Relaxed structures: TaNbO5

In TaNbO5, one O atom in 20 (next to 2 Ta) was replaced by N or Br. All runs used one cell of 28 atoms, in which the atoms and the lattice relaxed.

N substituting for O (next to 2 Ta) in TaNbO5 (Pm), 1 in 20, spin-polarized, relaxed in LDA (VASP):
28
Lattice="0 -7.6522 0 1.83 -3.8261 6.4221 -7.6292 3.8261 0.2081" pbc="T T T"
O -0.926 -3.863 0.85
O -4.736 -3.775 0.924
O -4.736 -0.051 0.924
O -0.926 0.037 0.85
O -2.763 -5.739 1.423
Ta -2.861 -3.821 1.39
O -2.672 -1.913 1.402
Ta -2.861 -0.005 1.39
Ta -6.675 -3.844 1.5
Ta -6.675 0.018 1.5
O -6.358 1.913 1.621
N -6.31 -1.913 1.681
O 0.628 -7.662 3.206
O 0.628 -3.817 3.206
O -3.045 -3.802 3.299
O -3.045 -0.024 3.299
O 0.95 -9.565 5.143
Nb 0.792 -7.655 5.054
Nb 0.792 -3.824 5.054
Nb -3.013 -7.654 5.168
O -2.915 -5.739 5.229
O 0.924 -5.739 5.155
Nb -3.013 -3.825 5.168
O -2.903 -1.913 5.291
O -1.052 -7.654 5.665
O -1.052 -3.825 5.665
O -4.868 -7.67 5.777
O -4.868 -3.808 5.777

Br substituting for O (next to 2 Ta) in TaNbO5 (Pm), 1 in 20, relaxed in LDA (VASP):
28
Lattice="0 -7.7411 0 1.6363 -3.8705 6.3616 -7.6103 3.8705 0.431" pbc="T T T"
O -0.895 -3.934 0.862
O -0.895 0.063 0.862
O -4.729 -3.971 1.019
O -4.729 0.1 1.019
O -2.679 -1.935 1.421
O -2.672 -5.806 1.454
Ta -2.833 -3.882 1.458
Ta -2.833 0.011 1.458
Ta -6.643 -3.976 1.682
Ta -6.643 0.105 1.682
O -6.458 1.935 1.698
Br -5.509 -1.935 2.761
O 0.505 -7.918 3.128
O 0.505 -3.693 3.128
O -3.078 -3.885 3.339
O -3.078 0.014 3.339
Nb 0.569 -7.764 5.003
O 0.624 -5.806 4.992
Nb 0.569 -3.848 5.003
O 0.586 -9.676 5.134
Nb -3.203 -7.741 5.231
Nb -3.203 -3.87 5.231
O -3.306 -1.935 5.215
O -3.245 -5.806 5.276
O -1.283 -7.741 5.67
O -1.283 -3.871 5.67
O -5.093 -7.681 5.965
O -5.093 -3.931 5.965
